Crystal record: BaBeSi (Pnma)

BaBeSi was derived from BaMgSi (Pnma) by replacing Mg by Be.

The geometry is from r2SCAN (VASP, 520 eV cutoff) under symmetry constraints. Values from PBEsol (VASP) follow a separate relaxation.

Computing times, on virtual CPUs of a shared Intel Xeon server
Method | k-points | One run
r2SCAN (VASP) | 4×7×4 | 4.4 min on 4 CPUs
PBEsol (VASP) | 4×7×4 | 3.1 min on 2 CPUs
MS-PBEl (VASP) | 4×7×4 | 6.7 min on 2 CPUs
LAK (VASP) | 4×7×4 | 9.1 min on 2 CPUs
HSE06 (VASP) | 2×4×2 | 2.8 min on 12 CPUs
One run is the wall time to compute the 12-atom cell from scratch, at fixed geometry with those k-points, plus any analysis of its bands, orbitals and charges, which differs between methods.

An atom moved by 0.8 Å as the cell relaxed, so its bonds may not be those that it was built with. The cell's proportions changed by 47% as it relaxed. The thermal expansion is from quasi-harmonic theory to first order, for the perfect crystal. Against 74 measured crystals, r2SCAN's mean coefficient was typically 10% off, and one time in ten 30% or more. PBEsol's was no worse, at 9% and 21%. The phonons were computed in supercells, with k-meshes of their own and a smearing of 0.3 eV. The learned potential's expansion is only a rough guide: typically 10% off PBEsol's, and at times a third or more. A metal's electrons add a small part, which the learned potential leaves out. The heat capacity is that of harmonic phonons and any free electrons at the static lattice, with the work of expansion. Against 65 measured crystals, the heat capacity in r2SCAN or PBEsol was typically 1.5% off, and one time in ten 5% or more.

The crystal is orthorhombic (Pnma). Its primitive cell in POSCAR format:
BaBeSi
1.0
7.7315 0 0
0 3.9246 0
0 0 10.1209
Be Si Ba
4 4 4
Direct
0.5773 0.25 0.0049
0.4227 0.75 0.9951
0.9227 0.75 0.5049
0.0773 0.25 0.4951
0.7971 0.25 0.4392
0.2029 0.75 0.5608
0.7029 0.75 0.9392
0.2971 0.25 0.0608
0.4982 0.25 0.6898
0.5018 0.75 0.3102
0.0018 0.75 0.1898
0.9982 0.25 0.8102

Property | r2SCAN | PBEsol
Formation energy (eV/atom) | −0.279 | −0.226
Volume per atom (Å³) | 25.59 | 24.48
Mean linear thermal expansion coefficient at 300 K (10⁻⁶/K) | 11.9 | 11.8
Heat capacity at constant pressure at 300 K (J/(K·mol of atoms)) | 22.0 | 22.1

It has no band gap in r2SCAN, and the states at the Fermi level are mainly Ba d, Si p and Be p.

At 0 K, r2SCAN finds no imaginary vibration at the zone centre.